HoCr4Al8 (I4/mmm)

The starting structure is Materials Project mp-1103976.

VASP relaxed the atoms and the lattice in PBE, with PBE PAW potentials (Al, Cr_pv, Ho_3), a 520 eV cutoff, Gaussian smearing of 0.1 eV and 5×3×3 k-points along the computed cell's own vectors. The spins are collinear and spin–orbit coupling is left out, so no moment has an orbital part. An atom's moment is the part within a sphere round it, so the atoms' moments needn't add up to the cell's. In a test, such moments on V to Ni lay typically 0.2 to 0.4 μB from measured ordered moments. In a test, a search of spin orders like the one below ended with antiparallel spins for three in four known antiferromagnets, and with parallel ones for seven in eight ferromagnets.

Computing times, on virtual CPUs of a shared server
Method | k-points | Work | Runs | Total CPU time
PBE (VASP) | 5×3×3 | 1 cell of 26 atoms, relaxed | 9 | 5.3 h
A total includes any relaxation, mostly from another method's geometry, and further runs for band edges, spin states, other properties or references, whose cells and meshes can differ.

The 4f electrons of Ho are frozen in the core, as in Ho³⁺, so no computed moment includes theirs. By Hund's rules the free ion has 10 μB, from spin and orbit together, and a crystal's field can lower that. The PBE formation energy is against the pure elements, each relaxed by the same method, and has no fitted corrections. In a test on known compounds, such values lay typically 0.05 eV per atom from measured enthalpies, and over 0.18 in one case of ten. It doesn't show whether the crystal is stable against other compounds.

The crystal is tetragonal (I4/mmm). Its 26-atom cell in POSCAR format:
HoCr4Al8
1.0
0 0 -5.0507
8.9184 0 0
0 -8.9184 0
Al Cr Ho
16 8 2
Direct
0 0 0.6623
0 0 0.3377
0 0.6623 0
0 0.3377 0
0 0.5 0.7216
0.5 0 0.7784
0.5 0.2216 0
0 0.2784 0.5
0.5 0.5 0.1623
0.5 0.5 0.8377
0.5 0.1623 0.5
0.5 0.8377 0.5
0.5 0 0.2216
0 0.5 0.2784
0 0.7216 0.5
0.5 0.7784 0
0.25 0.25 0.75
0.75 0.25 0.75
0.75 0.25 0.25
0.75 0.75 0.75
0.75 0.75 0.25
0.25 0.75 0.25
0.25 0.75 0.75
0.25 0.25 0.25
0 0 0
0.5 0.5 0.5

Spin moments in μB, without the 4f electrons of Ho, in the same order of atoms:
PBE: 0.00 0.00 0.00 0.00 0.00 0.00 0.00 0.00 0.00 0.00 0.00 0.00 0.00 0.00 0.00 0.00 0.91 −0.91 0.91 0.91 −0.91 0.91 −0.91 −0.91 0.00 0.00

Property | Method and value
Net spin moment of the 26-atom cell, without the 4f electrons of Ho | PBE gives 0.00 μB
Formation energy | PBE gives −0.212 eV/atom
Volume | PBE gives 15.45 Å³ per atom

In PBE the state given has antiparallel spins that cancel, and no gap or one of under 0.1 eV. Its spins started with sizes of 3 μB on Cr. The cell was doubled to hold this order. The crystal was first relaxed from a start with parallel spins, and two other patterns of signs were then tried at that geometry. The lower lay 7 meV per atom of Cr below the first state, so it was relaxed in its turn and is the one given. The first had parallel spins, with a net moment of 4.11 μB for this cell. So small a difference leaves the true order open. The relaxation kept the symmetry of the atoms and their starting spins. Any distortions of under 0.02 Å were then averaged out.